Relaxed structures from a DFT study of C on N's site in AlN (P63mc)

They can include metastable forms and reference structures, such as a clean host or a free molecule. Learned potentials proposed many of the starting structures, and made any amorphous part.

A periodic cell (Al32CN31, charge +5), relaxed in DD-RSH-CAM:
64
Lattice="7.7677 2.6908 -4.9791 -1.5535 8.0724 -4.9791 7.7677 2.6908 4.9791" pbc="T T T"
N 7.768 9.784 -8.171
N 4.671 9.889 -8.068
Al 6.212 8.981 -7.472
Al 7.715 4.515 -5.686
N 4.656 6.281 -5.572
N 7.758 6.319 -5.589
N 3.15 8.965 -5.618
N 6.219 8.974 -5.572
N 9.308 8.971 -5.576
N 10.866 11.671 -5.576
Al 4.66 4.519 -4.992
Al 3.113 7.172 -4.989
Al 6.184 7.159 -4.992
Al 9.316 7.163 -4.991
Al 4.672 9.833 -4.96
Al 10.863 9.873 -4.999
Al 12.437 12.568 -4.991
Al 7.767 9.636 -4.881
Al 9.524 3.47 -3.445
N 10.946 4.526 -3.192
N 1.546 4.51 -3.098
N 4.644 4.498 -3.093
N 3.091 7.185 -3.094
N 6.195 7.183 -3.093
N 9.307 7.156 -3.089
N 12.392 7.192 -3.086
N 4.635 9.86 -3.098
N 10.884 9.861 -3.115
N 13.949 9.89 -3.086
N 7.768 9.849 -3.039
Al 3.056 3.636 -2.503
Al -0.015 3.742 -2.499
Al 1.568 6.288 -2.499
Al 4.635 6.293 -2.489
Al 10.863 6.275 -2.493
Al 3.106 8.952 -2.499
Al 6.146 8.989 -2.504
Al 9.389 8.973 -2.506
Al 12.417 8.976 -2.481
Al 10.906 11.599 -2.506
Al 5.869 3.418 -2.333
Al 7.742 6.662 -2.333
C 8.886 3.839 -1.543
N 3.099 3.636 -0.636
N 4.638 6.292 -0.605
N 10.873 6.272 -0.593
N 13.941 6.266 -0.61
N 9.347 8.934 -0.639
N 6.168 8.953 -0.636
N 6.183 3.61 -0.535
N 9.269 3.618 -0.453
N 7.733 6.294 -0.535
N 1.558 0.894 -0.403
Al 3.262 1.897 -0.119
Al 7.756 9.68 -0.12
Al 4.579 4.549 0.023
Al 6.117 7.214 0.023
Al 9.356 7.182 0.019
Al 11.074 4.601 0.098
Al 7.483 4.649 0.234
N 10.89 4.493 1.94
N 7.755 4.492 2.109
Al 6.073 3.523 2.48
Al 9.396 3.545 2.468

A periodic cell (Al32CN31, charge +4, net moment 1 μB), relaxed in DD-RSH-CAM:
64
Lattice="7.7677 2.6908 -4.9791 -1.5535 8.0724 -4.9791 7.7677 2.6908 4.9791" pbc="T T T"
N 7.787 9.747 -8.179
N 4.68 9.899 -8.061
Al 6.219 8.981 -7.468
Al 7.721 4.512 -5.68
N 4.661 6.278 -5.559
N 7.759 6.321 -5.592
N 3.147 8.962 -5.626
N 6.221 8.982 -5.567
N 9.304 8.981 -5.574
N 10.856 11.669 -5.574
Al 4.66 4.503 -4.985
Al 3.112 7.173 -4.994
Al 6.198 7.167 -4.984
Al 9.307 7.17 -4.988
Al 4.665 9.834 -4.955
Al 10.864 9.873 -4.998
Al 12.426 12.572 -4.989
Al 7.764 9.745 -4.935
Al 9.553 3.454 -3.371
N 10.988 4.528 -3.2
N 1.564 4.499 -3.09
N 4.672 4.487 -3.08
N 9.302 7.142 -3.082
N 3.103 7.178 -3.095
N 6.218 7.163 -3.08
N 12.387 7.197 -3.072
N 4.654 9.851 -3.09
N 7.771 9.864 -3.064
N 10.883 9.861 -3.112
N 13.942 9.892 -3.072
Al 3.078 3.619 -2.507
Al -0.014 3.729 -2.508
Al 1.579 6.274 -2.496
Al 4.648 6.286 -2.485
Al 10.867 6.269 -2.489
Al 3.123 8.95 -2.496
Al 6.173 8.979 -2.507
Al 9.375 8.969 -2.519
Al 12.416 8.976 -2.469
Al 10.902 11.613 -2.518
Al 5.948 3.45 -2.313
Al 7.754 6.577 -2.313
C 8.732 3.929 -1.673
N 3.093 3.635 -0.635
N 4.638 6.291 -0.6
N 10.867 6.266 -0.588
N 13.941 6.265 -0.613
N 9.347 8.938 -0.647
N 6.166 8.958 -0.635
N 6.155 3.603 -0.491
N 9.147 3.688 -0.511
N 7.725 6.322 -0.49
N 1.562 0.892 -0.387
Al 3.255 1.891 -0.109
Al 7.757 9.689 -0.109
Al 4.583 4.544 0.035
Al 10.978 4.548 0.044
Al 6.125 7.213 0.035
Al 9.351 7.188 0.024
Al 7.57 4.599 0.197
N 10.879 4.483 1.915
N 7.753 4.493 2.133
Al 6.084 3.529 2.47
Al 9.391 3.548 2.474

A periodic cell (Al32CN31, charge +3), relaxed in DD-RSH-CAM:
64
Lattice="7.7677 2.6908 -4.9791 -1.5535 8.0724 -4.9791 7.7677 2.6908 4.9791" pbc="T T T"
N 7.749 9.874 -8.074
N 4.612 9.778 -7.923
Al 6.218 8.949 -7.432
N 7.809 6.387 -5.653
N 6.244 8.949 -5.558
N 9.345 9.007 -5.58
N 4.686 6.248 -5.532
N 3.114 8.941 -5.548
N 10.922 11.717 -5.545
Al 8.015 4.622 -5.404
Al 3.107 7.162 -4.958
Al 6.232 7.165 -4.986
Al 9.338 7.228 -4.984
Al 4.678 9.753 -4.996
Al 7.78 9.843 -4.978
Al 10.879 9.899 -4.962
N 6.522 3.769 -4.805
Al 4.604 4.538 -4.807
Al 12.452 12.489 -4.809
C 7.172 4.154 -3.652
N 1.534 4.501 -3.116
N 10.903 4.498 -3.069
N 3.104 7.2 -3.064
N 6.205 7.165 -3.08
N 9.337 7.168 -3.081
N 12.41 7.195 -3.09
N 7.775 9.838 -3.092
N 10.875 9.838 -3.071
N 4.678 9.853 -3.095
N 13.963 9.876 -3.096
N 4.541 4.492 -2.941
Al 3.012 3.568 -2.458
Al 1.575 6.271 -2.496
Al 10.9 6.286 -2.466
Al 7.772 6.496 -2.456
Al 3.154 8.982 -2.464
Al 6.212 8.998 -2.472
Al 9.341 8.975 -2.483
Al 12.433 8.967 -2.465
Al 9.543 3.476 -2.442
Al 4.631 6.301 -2.446
Al 10.831 11.587 -2.448
Al 5.946 3.442 -2.298
N 1.675 0.874 -0.668
N 3.08 3.581 -0.571
N 9.338 3.602 -0.615
N 4.656 6.318 -0.575
N 7.778 6.276 -0.628
N 10.933 6.295 -0.57
N 6.209 9.005 -0.57
N 9.329 8.961 -0.593
N 6.202 3.582 -0.401
Al 3.159 1.796 0.008
Al 7.835 4.522 -0.03
Al 10.92 4.514 0.016
Al 4.565 4.555 -0.013
Al 6.198 7.193 0.004
Al 9.353 7.192 -0.009
Al 7.788 9.871 -0.018
Al 6.21 3.594 1.835
N 7.804 4.504 1.927
N 10.888 4.482 1.89
Al 9.385 3.542 2.427
Al 7.754 6.355 2.422

A periodic cell (Al32CN31, charge +2, net moment 1 μB), relaxed in DD-RSH-CAM:
64
Lattice="7.7677 2.6908 -4.9791 -1.5535 8.0724 -4.9791 7.7677 2.6908 4.9791" pbc="T T T"
N 7.756 9.848 -8.08
N 4.616 9.777 -7.898
Al 6.221 8.941 -7.44
N 7.806 6.375 -5.651
N 3.101 8.934 -5.55
N 6.249 8.948 -5.562
N 9.35 9.01 -5.577
N 4.689 6.253 -5.538
N 10.947 11.741 -5.538
Al 7.997 4.61 -5.323
Al 3.108 7.153 -4.962
Al 6.23 7.168 -4.981
Al 9.333 7.227 -4.982
Al 4.671 9.746 -5.012
Al 7.782 9.863 -4.995
Al 10.885 9.918 -4.959
Al 4.685 4.538 -4.787
Al 12.493 12.556 -4.789
N 6.538 3.775 -4.673
C 7.386 4.267 -3.434
N 1.535 4.499 -3.125
N 10.87 4.489 -3.073
N 9.312 7.147 -3.084
N 3.1 7.199 -3.066
N 6.187 7.183 -3.084
N 12.399 7.192 -3.105
N 4.664 9.848 -3.103
N 7.766 9.846 -3.102
N 10.864 9.832 -3.069
N 13.964 9.864 -3.102
N 4.553 4.496 -2.915
Al 9.373 3.526 -2.537
Al 3.021 3.569 -2.47
Al 1.567 6.28 -2.497
Al 7.73 6.341 -2.537
Al 10.887 6.279 -2.471
Al 3.123 8.985 -2.463
Al 6.21 8.989 -2.477
Al 9.318 8.951 -2.492
Al 12.428 8.962 -2.469
Al 10.825 11.592 -2.455
Al 4.63 6.308 -2.449
Al 6.006 3.473 -2.317
N 1.663 0.872 -0.667
N 7.78 6.267 -0.651
N 3.07 3.577 -0.58
N 9.332 3.605 -0.647
N 4.655 6.326 -0.575
N 10.968 6.305 -0.569
N 6.213 9.002 -0.575
N 9.33 8.958 -0.6
N 6.197 3.579 -0.377
Al 3.15 1.794 0.01
Al 7.841 4.523 -0.041
Al 10.915 4.512 -0.01
Al 4.557 4.554 -0.036
Al 6.213 7.19 -0.012
Al 9.358 7.181 -0.031
Al 7.788 9.86 -0.019
Al 6.201 3.589 1.819
N 7.796 4.5 1.917
N 10.88 4.481 1.877
Al 9.374 3.547 2.429
Al 7.757 6.343 2.423

A periodic cell (Al32CN31, charge +1, net moment 2 μB), relaxed in DD-RSH-CAM:
64
Lattice="7.7677 2.6908 -4.9791 -1.5535 8.0724 -4.9791 7.7677 2.6908 4.9791" pbc="T T T"
N 7.796 9.828 -8.057
N 4.666 9.882 -8.054
Al 3.105 8.96 -7.461
Al 6.225 8.979 -7.458
N 4.661 6.28 -5.561
N 7.764 6.287 -5.564
N 3.118 8.969 -5.568
N 6.22 8.974 -5.564
N 9.327 8.961 -5.561
N 10.886 11.662 -5.561
Al 7.777 4.48 -5.168
Al 4.646 4.494 -4.977
Al 0.011 7.161 -4.974
Al 3.108 7.177 -4.973
Al 6.2 7.185 -4.978
Al 9.325 7.175 -4.976
Al 4.667 9.86 -4.975
Al 7.775 9.852 -4.968
Al 10.873 9.869 -4.976
Al 12.432 12.557 -4.976
N 1.543 4.474 -3.078
N 4.609 4.5 -3.078
N 10.925 4.482 -3.079
N 3.103 7.179 -3.075
N 6.178 7.214 -3.078
N 9.312 7.166 -3.075
N 12.416 7.182 -3.068
N 4.667 9.883 -3.079
N 7.772 9.862 -3.07
N 10.878 9.867 -3.078
N 13.972 9.877 -3.068
C 7.831 4.448 -3.023
Al 9.474 3.503 -2.456
Al 3.078 3.582 -2.478
Al 1.574 6.254 -2.481
Al 4.643 6.291 -2.479
Al 10.874 6.267 -2.479
Al 3.14 8.966 -2.481
Al 6.206 9 -2.478
Al 9.33 8.98 -2.482
Al 12.425 8.973 -2.479
Al 6.059 3.56 -2.443
Al 7.717 6.43 -2.443
N 1.575 0.886 -0.593
N 3.107 3.585 -0.579
N 6.21 3.597 -0.578
N 9.34 3.579 -0.568
N 4.659 6.282 -0.583
N 7.76 6.279 -0.578
N 10.875 6.274 -0.585
N 13.973 6.28 -0.586
N 6.218 8.974 -0.579
N 9.329 8.963 -0.589
Al 3.127 1.794 0.005
Al 4.646 4.5 0.018
Al 7.779 4.48 0.002
Al 10.893 4.488 0.012
Al 6.196 7.183 0.017
Al 9.331 7.175 0.005
N 7.769 4.486 1.912
N 10.882 4.486 1.91
Al 6.2 3.594 2.472
Al 9.336 3.581 2.471
Al 7.757 6.29 2.473

A periodic cell (Al32CN31, net moment 1 μB), relaxed in DD-RSH-CAM:
64
Lattice="7.7677 2.6908 -4.9791 -1.5535 8.0724 -4.9791 7.7677 2.6908 4.9791" pbc="T T T"
N 4.637 9.833 -8.056
N 7.797 9.834 -8.051
Al 6.218 8.979 -7.467
N 4.663 6.279 -5.563
N 7.765 6.292 -5.572
N 3.106 8.965 -5.561
N 6.217 8.974 -5.567
N 9.328 8.966 -5.564
N 10.883 11.658 -5.564
Al 7.751 4.497 -5.055
Al 4.651 4.488 -4.972
Al 0.004 7.175 -4.964
Al 3.11 7.175 -4.967
Al 6.208 7.186 -4.973
Al 9.325 7.181 -4.97
Al 4.662 9.863 -4.976
Al 7.774 9.859 -4.969
Al 10.878 9.867 -4.975
Al 12.428 12.554 -4.97
N 1.549 4.475 -3.076
N 4.621 4.478 -3.077
N 10.918 4.478 -3.071
N 3.119 7.171 -3.07
N 6.202 7.215 -3.077
N 9.34 7.215 -3.078
N 12.422 7.181 -3.074
N 4.668 9.878 -3.076
N 7.771 9.872 -3.067
N 10.877 9.867 -3.076
N 13.976 9.872 -3.074
C 7.78 4.479 -2.99
Al 6.148 3.542 -2.494
Al 9.397 3.546 -2.466
Al 3.09 3.581 -2.48
Al 1.572 6.262 -2.483
Al 4.674 6.273 -2.487
Al 10.87 6.273 -2.487
Al 7.775 6.361 -2.495
Al 3.132 8.965 -2.483
Al 6.213 8.99 -2.48
Al 9.332 8.987 -2.48
Al 12.427 8.972 -2.485
Al 10.867 11.645 -2.48
N 1.549 0.901 -0.58
N 3.103 3.584 -0.58
N 6.203 3.583 -0.582
N 9.343 3.577 -0.562
N 4.664 6.278 -0.585
N 7.768 6.293 -0.583
N 10.874 6.276 -0.587
N 13.971 6.277 -0.593
N 6.217 8.977 -0.58
N 9.326 8.975 -0.582
Al 3.111 1.794 0.015
Al 4.655 4.488 0.005
Al 7.771 4.484 -0.025
Al 10.886 4.486 0.01
Al 6.21 7.181 0.005
Al 9.326 7.179 0.003
N 7.763 4.489 1.896
N 10.873 4.482 1.912
Al 6.205 3.593 2.476
Al 9.319 3.591 2.482
Al 7.76 6.287 2.476

A periodic cell (Al32CN31, charge -1), relaxed in DD-RSH-CAM:
64
Lattice="7.7677 2.6908 -4.9791 -1.5535 8.0724 -4.9791 7.7677 2.6908 4.9791" pbc="T T T"
N 4.639 9.845 -8.05
N 7.795 9.841 -8.05
Al 3.102 8.965 -7.458
Al 6.217 8.984 -7.468
N 4.664 6.278 -5.557
N 7.766 6.29 -5.603
N 3.106 8.962 -5.559
N 6.217 8.973 -5.566
N 9.331 8.963 -5.56
N 10.887 11.658 -5.56
Al 4.668 4.478 -4.973
Al 7.767 4.487 -4.957
Al 0.005 7.19 -4.968
Al 3.112 7.175 -4.965
Al 6.225 7.175 -4.973
Al 9.308 7.167 -4.968
Al 4.658 9.861 -4.969
Al 7.775 9.861 -4.971
Al 10.879 9.866 -4.973
Al 12.431 12.575 -4.968
N 1.559 4.48 -3.074
N 4.629 4.477 -3.073
N 10.911 4.477 -3.071
N 3.118 7.17 -3.066
N 6.206 7.21 -3.073
N 9.33 7.208 -3.071
N 12.415 7.185 -3.072
N 4.668 9.867 -3.074
N 7.77 9.865 -3.073
N 10.874 9.869 -3.072
N 13.969 9.875 -3.072
C 7.769 4.486 -3.045
Al 3.099 3.582 -2.478
Al 6.21 3.584 -2.477
Al 9.331 3.584 -2.477
Al 1.567 6.266 -2.48
Al 4.68 6.269 -2.49
Al 7.77 6.287 -2.477
Al 10.863 6.272 -2.489
Al 3.126 8.966 -2.48
Al 6.217 8.982 -2.477
Al 9.325 8.979 -2.479
Al 12.426 8.972 -2.479
N 1.563 0.893 -0.622
N 3.098 3.582 -0.576
N 6.181 3.571 -0.556
N 9.353 3.571 -0.557
N 4.665 6.277 -0.585
N 7.768 6.317 -0.556
N 10.874 6.277 -0.587
N 13.972 6.277 -0.623
N 6.216 8.983 -0.576
N 9.329 8.977 -0.579
Al 7.766 4.487 -0.07
Al 3.098 1.786 0.011
Al 4.649 4.483 0.011
Al 10.885 4.484 0.007
Al 6.211 7.189 0.011
Al 9.326 7.183 0.009
N 7.764 4.489 1.862
N 10.879 4.486 1.905
Al 6.214 3.596 2.467
Al 9.314 3.594 2.468
Al 7.763 6.277 2.467

A periodic cell (Al32CN31, charge +3, net moment 2 μB), relaxed in DD-RSH-CAM:
64
Lattice="7.7677 2.6908 -4.9791 -1.5535 8.0724 -4.9791 7.7677 2.6908 4.9791" pbc="T T T"
N 7.764 9.846 -8.068
N 4.623 9.804 -7.902
Al 6.225 8.951 -7.43
N 7.796 6.372 -5.662
N 6.244 8.948 -5.559
N 9.35 8.995 -5.574
N 4.688 6.262 -5.535
N 3.1 8.947 -5.546
N 10.949 11.737 -5.535
Al 3.102 7.163 -4.961
Al 6.233 7.166 -4.974
Al 9.325 7.203 -4.979
Al 4.674 9.733 -4.99
Al 7.785 9.842 -4.99
Al 10.88 9.908 -4.959
Al 4.651 4.564 -4.792
Al 12.497 12.519 -4.793
N 6.609 3.819 -4.657
C 7.35 4.255 -3.556
N 1.55 4.503 -3.129
N 10.863 4.484 -3.061
N 9.306 7.132 -3.076
N 3.103 7.2 -3.065
N 6.19 7.187 -3.073
N 12.392 7.196 -3.098
N 4.664 9.846 -3.094
N 7.775 9.827 -3.106
N 10.865 9.838 -3.068
N 13.95 9.883 -3.107
N 4.572 4.493 -2.921
Al -0.014 3.729 -2.565
Al 9.419 3.495 -2.491
Al 3.022 3.568 -2.462
Al 1.579 6.279 -2.492
Al 10.884 6.275 -2.465
Al 7.726 6.381 -2.5
Al 9.329 8.943 -2.492
Al 3.126 8.981 -2.46
Al 6.212 8.992 -2.475
Al 12.424 8.969 -2.466
Al 4.631 6.318 -2.444
Al 10.836 11.59 -2.446
Al 5.956 3.449 -2.274
Al 0.157 1.879 -0.756
N 1.654 0.868 -0.677
N 3.076 3.576 -0.578
N 9.331 3.605 -0.61
N 4.655 6.325 -0.575
N 7.779 6.261 -0.619
N 10.968 6.306 -0.564
N 6.219 9.007 -0.573
N 9.332 8.96 -0.602
N 6.21 3.589 -0.367
Al 3.128 1.794 0.015
Al 7.846 4.523 -0.015
Al 10.93 4.516 -0.002
Al 4.541 4.568 -0.018
Al 6.203 7.197 -0.01
Al 9.363 7.191 -0.028
Al 7.793 9.865 -0.013
Al 6.174 3.577 1.799
N 10.897 4.484 1.878
N 7.776 4.489 2.077
Al 9.44 3.504 2.42

A periodic cell (Al32CN31, charge +5), relaxed in r2SCAN:
64
Lattice="7.7677 2.6908 -4.9791 -1.5535 8.0724 -4.9791 7.7677 2.6908 4.9791" pbc="T T T"
N 7.764 9.786 -8.156
N 4.675 9.882 -8.069
Al 6.21 8.972 -7.468
Al 7.711 4.517 -5.673
N 4.657 6.281 -5.574
N 7.759 6.322 -5.581
N 3.143 8.962 -5.614
N 6.215 8.978 -5.573
N 9.308 8.98 -5.577
N 10.859 11.666 -5.577
Al 4.657 4.517 -4.989
Al 3.112 7.173 -4.989
Al 6.184 7.163 -4.989
Al 9.318 7.171 -4.99
Al 4.666 9.832 -4.962
Al 10.867 9.871 -4.998
Al 12.43 12.563 -4.99
Al 7.764 9.666 -4.891
Al 9.499 3.485 -3.438
N 10.942 4.528 -3.177
N 1.551 4.511 -3.096
N 4.65 4.5 -3.092
N 3.095 7.183 -3.096
N 6.195 7.177 -3.092
N 9.314 7.155 -3.09
N 12.399 7.191 -3.087
N 4.636 9.856 -3.096
N 10.885 9.86 -3.115
N 13.954 9.884 -3.086
N 7.767 9.86 -3.041
Al 3.065 3.631 -2.503
Al -0.009 3.734 -2.497
Al 1.573 6.291 -2.495
Al 4.636 6.293 -2.489
Al 10.87 6.28 -2.489
Al 3.106 8.947 -2.495
Al 6.155 8.984 -2.503
Al 9.381 8.975 -2.505
Al 12.419 8.975 -2.483
Al 10.9 11.606 -2.506
Al 5.896 3.427 -2.343
Al 7.748 6.635 -2.343
C 8.86 3.854 -1.594
N 3.097 3.635 -0.633
N 4.642 6.289 -0.606
N 10.868 6.273 -0.593
N 13.939 6.264 -0.602
N 9.345 8.942 -0.635
N 6.168 8.954 -0.633
N 6.194 3.607 -0.535
N 9.254 3.626 -0.488
N 7.741 6.286 -0.535
N 1.554 0.897 -0.4
Al 3.253 1.892 -0.113
Al 7.756 9.691 -0.113
Al 4.588 4.544 0.02
Al 6.127 7.209 0.02
Al 9.354 7.188 0.017
Al 11.047 4.588 0.088
Al 7.514 4.631 0.232
N 10.879 4.489 1.938
N 7.759 4.489 2.113
Al 6.082 3.523 2.482
Al 9.39 3.548 2.487

A periodic cell (Al32CN31, charge +4, atomic moments summing to 0.6 μB), relaxed in r2SCAN:
64
Lattice="7.7677 2.6908 -4.9791 -1.5535 8.0724 -4.9791 7.7677 2.6908 4.9791" pbc="T T T"
N 7.783 9.75 -8.177
N 4.686 9.903 -8.062
Al 6.218 8.981 -7.466
Al 7.714 4.515 -5.666
N 4.657 6.28 -5.561
N 7.759 6.327 -5.584
N 3.143 8.963 -5.627
N 6.223 8.985 -5.568
N 9.304 8.985 -5.574
N 10.852 11.667 -5.574
Al 4.656 4.505 -4.98
Al 3.109 7.175 -4.994
Al 6.194 7.169 -4.981
Al 9.309 7.175 -4.987
Al 4.665 9.832 -4.957
Al 10.864 9.873 -4.995
Al 12.422 12.568 -4.987
Al 7.765 9.759 -4.936
Al 9.532 3.466 -3.378
N 10.983 4.53 -3.197
N 1.563 4.503 -3.09
N 4.68 4.488 -3.078
N 9.301 7.135 -3.083
N 3.103 7.178 -3.095
N 6.221 7.157 -3.079
N 12.389 7.193 -3.072
N 4.649 9.848 -3.09
N 7.771 9.865 -3.061
N 10.886 9.86 -3.109
N 13.947 9.892 -3.072
Al 3.084 3.621 -2.511
Al -0.011 3.727 -2.503
Al 1.578 6.28 -2.493
Al 4.649 6.285 -2.488
Al 10.867 6.269 -2.487
Al 3.118 8.947 -2.493
Al 6.173 8.973 -2.511
Al 9.372 8.963 -2.521
Al 12.42 8.974 -2.471
Al 10.906 11.619 -2.521
Al 5.994 3.474 -2.325
Al 7.756 6.525 -2.325
C 8.728 3.931 -1.694
N 3.094 3.639 -0.636
N 4.638 6.291 -0.602
N 10.866 6.264 -0.589
N 13.935 6.262 -0.605
N 9.345 8.941 -0.648
N 6.163 8.955 -0.637
N 6.163 3.601 -0.489
N 9.143 3.69 -0.522
N 7.73 6.317 -0.488
N 1.559 0.894 -0.391
Al 3.248 1.892 -0.111
Al 7.754 9.695 -0.111
Al 4.588 4.543 0.033
Al 10.966 4.541 0.043
Al 6.127 7.209 0.033
Al 9.353 7.189 0.022
Al 7.574 4.597 0.204
N 10.878 4.483 1.918
N 7.754 4.493 2.14
Al 6.088 3.527 2.476
Al 9.389 3.549 2.481

A periodic cell (Al32CN31, charge +3), relaxed in r2SCAN:
64
Lattice="7.7677 2.6908 -4.9791 -1.5535 8.0724 -4.9791 7.7677 2.6908 4.9791" pbc="T T T"
N 7.744 9.872 -8.081
N 4.612 9.79 -7.923
Al 6.214 8.95 -7.437
N 7.808 6.396 -5.649
N 6.245 8.953 -5.561
N 9.344 9.013 -5.584
N 4.692 6.24 -5.536
N 3.117 8.936 -5.547
N 10.921 11.72 -5.549
Al 8.026 4.63 -5.379
Al 3.112 7.154 -4.961
Al 6.229 7.169 -4.985
Al 9.342 7.234 -4.986
Al 4.679 9.751 -4.99
Al 7.778 9.85 -4.982
Al 10.879 9.905 -4.965
N 6.522 3.771 -4.789
Al 4.614 4.521 -4.817
Al 12.444 12.51 -4.817
C 7.189 4.165 -3.639
N 1.536 4.504 -3.12
N 10.894 4.501 -3.076
N 3.103 7.2 -3.068
N 6.2 7.159 -3.081
N 9.333 7.158 -3.087
N 12.412 7.192 -3.086
N 4.676 9.845 -3.085
N 7.774 9.835 -3.097
N 10.873 9.837 -3.072
N 13.962 9.874 -3.097
N 4.554 4.488 -2.944
Al 9.51 3.491 -2.46
Al 3.018 3.57 -2.462
Al 1.571 6.277 -2.499
Al 10.897 6.284 -2.468
Al 7.768 6.457 -2.47
Al 3.139 8.982 -2.465
Al 6.217 8.99 -2.473
Al 9.337 8.966 -2.487
Al 12.433 8.966 -2.465
Al 4.627 6.296 -2.45
Al 10.83 11.59 -2.448
Al 5.973 3.459 -2.283
N 1.677 0.867 -0.669
N 3.079 3.577 -0.573
N 9.33 3.605 -0.624
N 4.66 6.324 -0.576
N 7.773 6.273 -0.63
N 10.932 6.29 -0.576
N 6.201 9.015 -0.573
N 9.332 8.957 -0.596
N 6.202 3.585 -0.376
Al 3.159 1.791 0.005
Al 7.837 4.524 -0.016
Al 10.914 4.511 0.01
Al 4.559 4.56 -0.012
Al 6.201 7.202 0.002
Al 9.354 7.185 -0.016
Al 7.791 9.867 -0.024
Al 6.217 3.591 1.869
N 7.812 4.508 1.941
N 10.89 4.485 1.886
Al 9.389 3.539 2.428
Al 7.756 6.357 2.428
